Relaxed structures: CuGaTe2

In CuGaTe2, one Te atom in 16 was replaced by Cl, Ge or Sn. All runs used one cell of 32 atoms, in which the atoms and the lattice relaxed.

Cl substituting for Te in CuGaTe2 (I-42d), 1 in 16, relaxed in r2SCAN:
32
Lattice="6.0641 -6.0382 -0.0275 -6.0641 -6.0382 0.0275 0.0551 -6.0382 -12.0693" pbc="T T T"
Cu 0.072 -6.062 -12.063
Te 1.551 -13.598 -10.585
Te 4.677 -10.6 -10.587
Te -1.311 -10.536 -10.604
Te 1.536 -7.553 -10.574
Cu -0.19 -14.836 -9.273
Ga 3.074 -12.064 -9.051
Ga -2.941 -12.02 -9.074
Cu 0.089 -9.032 -9.072
Te 1.55 -10.499 -7.55
Te -1.459 -7.62 -7.576
Te -1.504 -13.658 -7.497
Cl -4.514 -10.923 -7.523
Ga 0.027 -12.064 -6.05
Cu 3.012 -9.032 -6.029
Ga -0.022 -5.982 -5.999
Cu -2.773 -8.797 -5.8
Te -1.576 -10.6 -4.514
Te -4.514 -7.56 -4.488
Te 1.565 -7.553 -4.526
Te -1.652 -4.498 -4.469
Ga 0.009 -9.071 -3.01
Cu -3.045 -6.063 -2.983
Cu 3.029 -6.062 -3.038
Ga -0.02 -3.044 -2.994
Te 1.513 -10.659 -1.498
Te -1.509 -7.498 -1.502
Te 4.555 -7.475 -1.529
Te 1.533 -4.621 -1.533
Cu 0.027 -6.063 -0.02
Ga -2.998 -3.044 -0.01
Ga 3.037 -3.033 -0.021

Cl substituting for Te in CuGaTe2 (I-42d), 1 in 16, relaxed in PBEsol:
32
Lattice="6.0165 -5.9903 -0.0286 -6.0165 -5.9903 0.0286 0.0571 -5.9903 -11.9834" pbc="T T T"
Cu 0.076 -6.014 -11.981
Te 1.522 -13.5 -10.504
Te -1.276 -10.453 -10.525
Te 4.67 -10.52 -10.51
Te 1.512 -7.484 -10.495
Cu -0.153 -14.759 -9.163
Ga 3.052 -11.967 -8.991
Ga -2.917 -11.912 -9.003
Cu 0.09 -8.954 -9.005
Cl -4.477 -10.759 -7.468
Te 1.54 -10.395 -7.497
Te -1.444 -7.574 -7.522
Te -1.493 -13.565 -7.443
Ga 0.028 -11.967 -6.003
Cu 2.989 -8.954 -5.989
Ga -0.02 -5.921 -5.962
Cu -2.784 -8.768 -5.802
Te -1.59 -10.52 -4.484
Te -4.459 -7.509 -4.461
Te 1.568 -7.484 -4.499
Te -1.661 -4.463 -4.44
Ga 0 -8.996 -2.996
Cu -3.024 -6.023 -2.97
Cu 3.004 -6.014 -3.012
Ga -0.017 -3.024 -2.969
Te 1.499 -10.595 -1.501
Te -1.497 -7.414 -1.491
Te 4.52 -7.4 -1.519
Te 1.523 -4.604 -1.509
Ga -2.994 -8.996 0.015
Cu 0.03 -6.023 -0.012
Ga -2.977 -3.024 -0.012

Ge substituting for Te in CuGaTe2 (I-42d), 1 in 16, relaxed in r2SCAN:
32
Lattice="5.9811 -6.0078 -0.0375 -5.9811 -6.0078 0.0375 0.0744 -6.0078 -12.0062" pbc="T T T"
Cu 0.086 -6.04 -11.986
Ga -2.88 -15.022 -11.932
Te 1.531 -13.529 -10.517
Te -1.364 -10.573 -10.49
Te 4.703 -10.54 -10.458
Te 1.528 -7.518 -10.479
Ga 3.077 -12.032 -8.986
Cu 0.04 -9.016 -9.029
Cu 0.142 -14.989 -8.933
Ga -3.085 -11.844 -8.852
Te -1.483 -13.601 -7.514
Te 1.542 -10.46 -7.513
Ge -4.439 -10.308 -7.476
Te -1.415 -7.593 -7.475
Cu -3.039 -8.981 -6.055
Ga 0.187 -5.836 -6.137
Ga 0.006 -12.032 -6.04
Cu 3.044 -9.016 -5.998
Te -1.62 -10.54 -4.569
Te -4.428 -7.522 -4.472
Te 1.556 -7.518 -4.548
Te -1.533 -4.565 -4.499
Ga -0.017 -9.015 -3.057
Cu -2.987 -6.018 -2.971
Cu 2.998 -6.04 -3.04
Ga -0.006 -3.044 -2.996
Te 1.469 -10.599 -1.524
Te -1.486 -7.467 -1.491
Te 4.495 -7.456 -1.529
Te 1.54 -4.591 -1.496
Cu 0.015 -6.018 -0.012
Ga -2.966 -3.044 0.013

Ge substituting for Te in CuGaTe2 (I-42d), 1 in 16, relaxed in PBEsol:
32
Lattice="5.9383 -5.9549 -0.0354 -5.9383 -5.9549 0.0354 0.0701 -5.9549 -11.9447" pbc="T T T"
Ga 3.07 -8.942 -11.908
Cu 0.084 -5.992 -11.924
Te 1.498 -13.411 -10.464
Te -1.336 -10.488 -10.43
Te 4.681 -10.453 -10.408
Te 1.501 -7.449 -10.416
Cu 0.038 -8.938 -8.982
Cu 0.117 -14.849 -8.909
Ga 3.053 -11.929 -8.937
Ga -3.071 -11.726 -8.794
Te -1.481 -13.5 -7.48
Te 1.528 -10.348 -7.474
Ge -4.41 -10.159 -7.439
Te -1.4 -7.545 -7.433
Ga 0.189 -5.771 -6.119
Ga 0.004 -11.929 -6.012
Cu -2.999 -8.894 -6.005
Cu 3.019 -8.938 -5.967
Te -1.625 -10.453 -4.54
Te 1.555 -7.449 -4.532
Te -1.546 -4.533 -4.483
Te -4.38 -7.456 -4.449
Ga -0.014 -8.942 -3.041
Cu -2.967 -5.968 -2.953
Cu 2.973 -5.992 -3.024
Ga -0.012 -3.021 -2.985
Te 1.461 -10.528 -1.51
Te -1.476 -7.388 -1.484
Te 4.462 -7.374 -1.52
Te 1.526 -4.573 -1.494
Cu 0.015 -5.968 -0.015
Ga -2.94 -3.021 0.017

Sn substituting for Te in CuGaTe2 (I-42d), 1 in 16, relaxed in r2SCAN:
32
Lattice="6.0053 -6.0272 -0.0437 -6.0053 -6.0272 0.0437 0.0867 -6.0272 -12.0868" pbc="T T T"
Ga 3.115 -9.07 -12.087
Cu 0.094 -6.085 -12.055
Te 1.568 -13.544 -10.627
Te -1.316 -10.611 -10.599
Te 4.714 -10.588 -10.555
Te 1.557 -7.578 -10.573
Cu 0.03 -14.911 -9.133
Cu 0.061 -9.059 -9.094
Ga 3.094 -12.065 -9.047
Ga -3.026 -11.931 -9
Te 1.555 -10.501 -7.565
Te -1.492 -13.645 -7.546
Sn -4.45 -10.256 -7.521
Te -1.403 -7.618 -7.541
Ga 0.017 -12.065 -6.083
Ga 0.132 -5.904 -6.086
Cu 3.05 -9.059 -6.036
Cu -2.925 -8.884 -5.953
Te -1.603 -10.588 -4.576
Te 1.554 -7.578 -4.558
Te -4.462 -7.517 -4.459
Te -1.578 -4.583 -4.487
Cu 3.017 -6.085 -3.075
Ga -0.004 -9.07 -3.043
Ga -0.015 -3.061 -3.015
Cu -3.013 -6.035 -2.938
Te 1.555 -4.616 -1.553
Te 1.469 -10.644 -1.491
Te -1.49 -7.51 -1.5
Te 4.515 -7.492 -1.544
Cu 0.032 -6.035 -0.062
Ga -2.966 -3.061 0.015

Sn substituting for Te in CuGaTe2 (I-42d), 1 in 16, relaxed in PBEsol:
32
Lattice="5.9598 -5.9766 -0.0397 -5.9598 -5.9766 0.0397 0.0783 -5.9766 -12.0194" pbc="T T T"
Ga 3.081 -9 -12.018
Cu 0.086 -6.041 -11.987
Te 1.531 -13.426 -10.569
Te -1.293 -10.529 -10.534
Te 4.688 -10.503 -10.498
Te 1.523 -7.513 -10.506
Cu 0.012 -14.783 -9.098
Ga 3.065 -11.964 -8.992
Cu 0.053 -8.984 -9.043
Ga -3.015 -11.823 -8.939
Te -1.49 -13.55 -7.507
Te 1.539 -10.389 -7.522
Sn -4.421 -10.123 -7.482
Te -1.392 -7.573 -7.497
Ga 0.013 -11.964 -6.052
Ga 0.133 -5.847 -6.065
Cu 3.024 -8.984 -6.001
Cu -2.894 -8.806 -5.906
Te -1.61 -10.503 -4.546
Te 1.554 -7.513 -4.538
Te -1.589 -4.552 -4.471
Te -4.413 -7.449 -4.436
Cu 2.992 -6.041 -3.057
Ga -0.003 -9 -3.026
Ga -0.02 -3.039 -3.004
Cu -2.992 -5.985 -2.919
Te 1.541 -4.598 -1.55
Te 1.459 -10.574 -1.475
Te -1.48 -7.431 -1.492
Te 4.48 -7.413 -1.532
Cu 0.032 -5.985 -0.066
Ga -2.94 -3.039 0.019
